Relaxed structures: MgHg2Te3

In MgHg2Te3, one Mg atom in 5 was replaced by Be, Zn or Ga. All runs used one cell of 30 atoms, in which the atoms and the lattice relaxed.

Be substituting for Mg in MgHg2Te3 (Imm2), 1 in 5, relaxed in r2SCAN (VASP):
30
Lattice="6.9031 -6.8674 3.2239 -6.9031 -6.8674 -3.2239 9.2046 0 -6.4488" pbc="T T T"
Be 2.302 -6.867 -9.665
Te 4.358 -6.867 -8.265
Hg 9.194 -9.202 -6.452
Hg 4.499 -9.105 -6.492
Hg 4.499 -4.629 -6.492
Hg 9.194 -4.533 -6.452
Te 6.849 -9.1 -4.865
Te 6.849 -4.635 -4.865
Te 2.254 -9.167 -4.766
Te 11.519 -9.134 -4.834
Te 2.254 -4.568 -4.766
Te 11.519 -4.6 -4.834
Hg 6.945 -11.476 -3.324
Hg 6.945 -2.259 -3.324
Mg -2.389 -6.867 -3.199
Mg 2.256 -6.867 -3.197
Mg 6.953 -6.867 -3.199
Mg 11.596 -6.867 -3.221
Hg 2.294 -11.501 -3.115
Hg 2.294 -2.234 -3.115
Te 14.039 -6.867 -1.832
Te -0.063 -6.867 -1.656
Te 4.611 -6.867 -1.697
Te 9.28 -6.867 -1.663
Te 4.675 -11.466 -1.581
Te 4.675 -2.269 -1.581
Te 0.009 -11.688 -1.43
Te 0.009 -2.047 -1.43
Hg 4.68 -9.118 0.035
Hg 4.68 -4.617 0.035

Be substituting for Mg in MgHg2Te3 (Imm2), 1 in 5, relaxed in PBEsol (VASP):
30
Lattice="6.857 -6.8208 3.1946 -6.857 -6.8208 -3.1946 9.1432 0 -6.3904" pbc="T T T"
Be 2.284 -6.821 -9.578
Te 4.311 -6.821 -8.181
Hg 4.47 -9.044 -6.432
Hg 4.47 -4.598 -6.432
Te 11.442 -9.085 -4.801
Te 6.801 -9.049 -4.832
Te 6.801 -4.593 -4.832
Te 11.442 -4.556 -4.801
Te 2.237 -9.124 -4.731
Te 2.237 -4.518 -4.731
Hg 6.896 -11.398 -3.293
Hg 6.896 -2.243 -3.293
Mg -2.386 -6.821 -3.172
Mg 2.238 -6.821 -3.18
Mg 6.916 -6.821 -3.17
Mg 11.527 -6.821 -3.195
Hg 2.28 -11.423 -3.077
Hg 2.28 -2.218 -3.077
Te 13.959 -6.821 -1.808
Te 4.581 -6.821 -1.674
Te 4.649 -11.373 -1.57
Te -0.067 -6.821 -1.633
Te 9.227 -6.821 -1.628
Te 4.649 -2.269 -1.57
Te 0.009 -11.608 -1.414
Te 0.009 -2.033 -1.414
Hg -0.012 -9.139 -0.006
Hg 4.651 -9.05 0.04
Hg 4.651 -4.591 0.04
Hg -0.012 -4.503 -0.006

Zn substituting for Mg in MgHg2Te3 (Imm2), 1 in 5, relaxed in r2SCAN (VASP):
30
Lattice="6.929 -6.9054 3.2443 -6.929 -6.9054 -3.2443 9.2389 0 -6.4889" pbc="T T T"
Te 4.507 -6.905 -8.229
Hg 4.578 -9.179 -6.508
Hg 9.236 -9.222 -6.488
Hg 4.578 -4.632 -6.508
Hg 9.236 -4.589 -6.488
Te 6.907 -9.163 -4.864
Te 11.556 -9.181 -4.851
Te 6.907 -4.647 -4.864
Te 11.556 -4.63 -4.851
Te 2.29 -9.191 -4.824
Te 2.29 -4.62 -4.824
Hg 6.948 -11.526 -3.29
Hg 6.948 -2.284 -3.29
Hg 2.306 -11.532 -3.202
Mg -2.351 -6.905 -3.224
Mg 2.288 -6.905 -3.219
Mg 6.95 -6.905 -3.218
Mg 11.589 -6.905 -3.234
Hg 2.306 -2.279 -3.202
Te -0.031 -6.905 -1.671
Te 4.622 -6.905 -1.687
Te 9.274 -6.905 -1.674
Te 13.963 -6.905 -1.747
Te 4.65 -11.538 -1.598
Te 4.65 -2.273 -1.598
Te 0.004 -11.625 -1.535
Te 0.004 -2.185 -1.535
Hg 4.651 -9.191 0.012
Hg 4.651 -4.62 0.012
Zn 6.926 -6.905 3.241

Zn substituting for Mg in MgHg2Te3 (Imm2), 1 in 5, relaxed in PBEsol (VASP):
30
Lattice="6.8785 -6.8627 3.2163 -6.8785 -6.8627 -3.2163 9.1718 0 -6.4335" pbc="T T T"
Zn 2.294 -6.863 -9.648
Te 4.467 -6.863 -8.144
Hg 4.546 -9.123 -6.449
Hg 4.546 -4.603 -6.449
Te 2.272 -9.152 -4.791
Te 6.857 -9.121 -4.832
Te 11.471 -9.139 -4.82
Te 2.272 -4.574 -4.791
Te 6.857 -4.604 -4.832
Te 11.471 -4.587 -4.82
Hg 6.893 -11.457 -3.26
Hg 6.893 -2.268 -3.26
Hg 2.286 -11.461 -3.168
Mg -2.34 -6.863 -3.203
Mg 2.271 -6.863 -3.202
Mg 6.905 -6.863 -3.196
Mg 11.508 -6.863 -3.214
Hg 2.286 -2.264 -3.168
Te 4.589 -6.863 -1.661
Te 13.87 -6.863 -1.722
Te 4.617 -11.449 -1.591
Te -0.033 -6.863 -1.646
Te 9.211 -6.863 -1.642
Te 4.617 -2.276 -1.591
Te 0.004 -11.55 -1.519
Te 0.004 -2.175 -1.519
Hg -0.003 -9.164 -0.002
Hg 4.621 -9.129 0.017
Hg -0.003 -4.561 -0.002
Hg 4.621 -4.596 0.017

Ga substituting for Mg in MgHg2Te3 (Imm2), 1 in 5, relaxed in r2SCAN (VASP):
30
Lattice="6.9943 -6.9041 3.2826 -6.9943 -6.9041 -3.2826 9.2899 0 -6.4885" pbc="T T T"
Te 4.482 -6.904 -8.227
Hg 4.572 -9.229 -6.47
Hg 9.295 -9.194 -6.463
Hg 4.572 -4.58 -6.47
Hg 9.295 -4.614 -6.463
Te 6.939 -9.151 -4.878
Te 6.939 -4.657 -4.878
Te 2.284 -9.199 -4.8
Te 11.621 -9.173 -4.845
Te 2.284 -4.609 -4.8
Te 11.621 -4.635 -4.845
Hg 7.043 -11.469 -3.253
Hg 7.043 -2.339 -3.253
Hg 2.359 -11.578 -3.199
Mg -2.398 -6.904 -3.244
Mg 2.287 -6.904 -3.207
Mg 6.994 -6.904 -3.216
Mg 11.69 -6.904 -3.229
Hg 2.359 -2.23 -3.199
Te -0.063 -6.904 -1.694
Te 4.647 -6.904 -1.708
Te 9.346 -6.904 -1.699
Te 14.084 -6.904 -1.702
Te -0.022 -11.616 -1.574
Te 4.7 -11.561 -1.607
Te -0.022 -2.192 -1.574
Te 4.7 -2.248 -1.607
Hg 4.648 -9.197 -0.011
Hg 4.648 -4.611 -0.011
Ga 7.002 -6.904 3.253

Ga substituting for Mg in MgHg2Te3 (Imm2), 1 in 5, relaxed in PBEsol (VASP):
30
Lattice="6.946 -6.8535 3.2554 -6.946 -6.8535 -3.2554 9.2249 0 -6.4329" pbc="T T T"
Te 4.449 -6.853 -8.133
Hg 4.541 -9.162 -6.419
Hg 9.228 -9.136 -6.414
Hg 9.228 -4.571 -6.414
Hg 4.541 -4.545 -6.419
Te 2.265 -9.145 -4.771
Te 6.889 -9.094 -4.848
Te 11.539 -9.118 -4.815
Te 2.265 -4.562 -4.771
Te 6.889 -4.613 -4.848
Te 11.539 -4.589 -4.815
Hg 2.343 -11.482 -3.168
Hg 6.986 -11.385 -3.23
Mg -2.385 -6.853 -3.214
Mg 2.271 -6.853 -3.184
Mg 6.954 -6.853 -3.187
Mg 11.609 -6.853 -3.202
Hg 6.986 -2.321 -3.23
Hg 2.343 -2.224 -3.168
Te -0.062 -6.853 -1.662
Te 4.617 -6.853 -1.677
Te 9.287 -6.853 -1.657
Te 13.984 -6.853 -1.665
Te -0.02 -11.519 -1.571
Te 4.669 -11.46 -1.597
Te -0.02 -2.188 -1.571
Te 4.669 -2.247 -1.597
Hg 4.62 -9.127 -0.004
Hg 4.62 -4.58 -0.004
Ga 6.954 -6.853 3.23
